Computed properties of ZrTiV2O8 (Cm)

ZrTiV2O8 was built from HfTiV2O8 (Cm; itself made from TiO2 by substitution) by replacing Hf by Zr.

The geometry is from PBEsol (420 eV cutoff) under symmetry constraints. Single-point runs followed with the hybrid HSE06. Values from the machine-learned potential MACE-MPA-0 follow a separate relaxation.

Computing times, on virtual CPUs of a shared Intel Xeon (Granite Rapids) server
Method | k-points | One run
PBEsol | 8×8×5 | 85 s on 8 CPUs
HSE06 | 5×5×3 | 8.3 min on 4 CPUs
MACE-MPA-0 | n/a | under 1 s on 1 CPU
One run is the wall time to compute the 12-atom cell from scratch, at fixed geometry with those k-points, plus any analysis of its bands, orbitals and charges, which differs between methods.

Bulk ZrTiV2O8 was computed with parallel spins. At its relaxed geometry under PBEsol, the lower of two antiparallel starts ends within 15 meV per magnetic atom, so the true order is left open.

The crystal is monoclinic (Cm). Its primitive cell in POSCAR format:
ZrTiV2O8
1.0
-6.2163 -1.8871 -0.0008
-6.2163 1.8871 -0.0008
1.9465 0 -6.2635
O Ti V Zr
8 1 2 1
Direct
0.9334 0.9334 0.6135
0.3542 0.3542 0.2803
0.8677 0.8677 0.981
0.0531 0.0531 0.3649
0.268 0.268 0.6433
0.1307 0.1307 0.0323
0.7359 0.7359 0.3528
0.6533 0.6533 0.724
0.8958 0.8958 0.2926
0.1988 0.1988 0.2943
0.8079 0.8079 0.7151
0.1013 0.1013 0.7059

Zr has 6 O at 1.99 to 2.23 Å; Ti has 6 O at 1.87 to 2.14 Å; V has 6 O at 1.68 to 2.28 Å.

At 0 K, MACE-MPA-0 finds no imaginary vibration at the zone centre.

Band gap (eV): PBEsol gives 0.13, HSE06 gives 2.74
Formation energy (eV/atom): PBEsol gives −2.806
Spin moment per atom (μB): PBEsol gives 0.17, HSE06 gives 0.17
Volume per atom (Å³): PBEsol gives 12.25, MACE-MPA-0 gives 13.03
Bulk modulus (GPa): MACE-MPA-0 gives 139

The PBEsol gap is so narrow that the bands may be crossed or inverted.